Relaxed structures: CaHf3N4

The amount of Zr in CaHf3N4 was varied, by putting it in place of one Hf atom (site 1 of 2) in cells of 48 and 16 atoms. In each cell the atoms and the lattice relaxed.

Zr substituting for Hf (site 1 of 2) in CaHf3N4 (P63/mmc), 5.56% Zr, relaxed in r2SCAN:
{"group": "P-31m", "cell": {"a": 5.597, "c": 21.707}, "sites": [["Ca", "6k", 0, 0.3337, 0.2501], ["Hf", "1b", 0, 0, 0.5], ["Hf", "2c", "1/3", "2/3", 0], ["Hf", "2d", "1/3", "2/3", 0.5], ["Hf", "6k", 0, 0.3332, 0.8784], ["Hf", "6k", 0, 0.3333, 0.6214], ["N", "2e", 0, 0, 0.1748], ["N", "2e", 0, 0, 0.3251], ["N", "4h", "1/3", "2/3", 0.1755], ["N", "4h", "1/3", "2/3", 0.3253], ["N", "6k", 0, 0.3329, 0.4397], ["N", "6k", 0, 0.3422, 0.0613], ["Zr", "1a", 0, 0, 0]]}

Zr substituting for Hf (site 1 of 2) in CaHf3N4 (P63/mmc), 5.56% Zr, relaxed in PBEsol:
{"group": "P-31m", "cell": {"a": 5.564, "c": 21.571}, "sites": [["Ca", "6k", 0, 0.3336, 0.7499], ["Hf", "1b", 0, 0, 0.5], ["Hf", "2c", "1/3", "2/3", 0], ["Hf", "2d", "1/3", "2/3", 0.5], ["Hf", "6k", 0, 0.3332, 0.1217], ["Hf", "6k", 0, 0.3333, 0.3785], ["N", "2e", 0, 0, 0.1753], ["N", "2e", 0, 0, 0.3247], ["N", "4h", "1/3", "2/3", 0.1758], ["N", "4h", "1/3", "2/3", 0.3248], ["N", "6k", 0, 0.3331, 0.5602], ["N", "6k", 0, 0.3402, 0.9389], ["Zr", "1a", 0, 0, 0]]}

Zr substituting for Hf (site 1 of 2) in CaHf3N4 (P63/mmc), 5.56% Zr, relaxed in HSE06:
{"group": "P-31m", "cell": {"a": 5.592, "c": 21.691}, "sites": [["Ca", "6k", 0, 0.3337, 0.7499], ["Hf", "1b", 0, 0, 0.5], ["Hf", "2c", "1/3", "2/3", 0], ["Hf", "2d", "1/3", "2/3", 0.5], ["Hf", "6k", 0, 0.3331, 0.1213], ["Hf", "6k", 0, 0.3333, 0.3788], ["N", "2e", 0, 0, 0.1747], ["N", "2e", 0, 0, 0.325], ["N", "4h", "1/3", "2/3", 0.1755], ["N", "4h", "1/3", "2/3", 0.3253], ["N", "6k", 0, 0.3324, 0.5605], ["N", "6k", 0, 0.3425, 0.9387], ["Zr", "1a", 0, 0, 0]]}

Zr substituting for Hf (site 1 of 2) in CaHf3N4 (P63/mmc), 16.7% Zr, relaxed in r2SCAN:
16
Lattice="3.2328 0 0 -1.6164 2.7997 0 0 0 21.7585" pbc="T T T"
Zr 0 0 0
N 0 1.866 1.377
Hf 1.616 0.933 2.66
N 0 0 3.83
Ca 0 1.866 5.454
N 0 0 7.085
Hf 1.616 0.933 8.242
N 0 1.866 9.573
Hf 0 0 10.879
N 1.616 0.933 12.185
Hf 0 1.866 13.516
N 0 0 14.673
Ca 1.616 0.933 16.305
N 0 0 17.928
Hf 0 1.866 19.099
N 1.616 0.933 20.381

Zr substituting for Hf (site 1 of 2) in CaHf3N4 (P63/mmc), 16.7% Zr, relaxed in PBEsol:
16
Lattice="3.214 0 0 -1.607 2.7834 0 0 0 21.6103" pbc="T T T"
Zr 0 0 0
N 0 1.856 1.354
Hf 1.607 0.928 2.641
N 0 0 3.809
Ca 0 1.856 5.415
N 0 0 7.025
Hf 1.607 0.928 8.184
N 0 1.856 9.508
Hf 0 0 10.805
N 1.607 0.928 12.102
Hf 0 1.856 13.427
N 0 0 14.586
Ca 1.607 0.928 16.196
N 0 0 17.801
Hf 0 1.856 18.97
N 1.607 0.928 20.256

Zr substituting for Hf (site 1 of 2) in CaHf3N4 (P63/mmc), 16.7% Zr, relaxed in HSE06:
16
Lattice="3.2293 0 0 -1.6146 2.7966 0 0 0 21.7304" pbc="T T T"
Zr 0 0 0
N 0 1.864 1.367
Hf 1.615 0.932 2.644
N 0 0 3.821
Ca 0 1.864 5.44
N 0 0 7.072
Hf 1.615 0.932 8.235
N 0 1.864 9.553
Hf 0 0 10.865
N 1.615 0.932 12.177
Hf 0 1.864 13.496
N 0 0 14.659
Ca 1.615 0.932 16.29
N 0 0 17.91
Hf 0 1.864 19.086
N 1.615 0.932 20.363
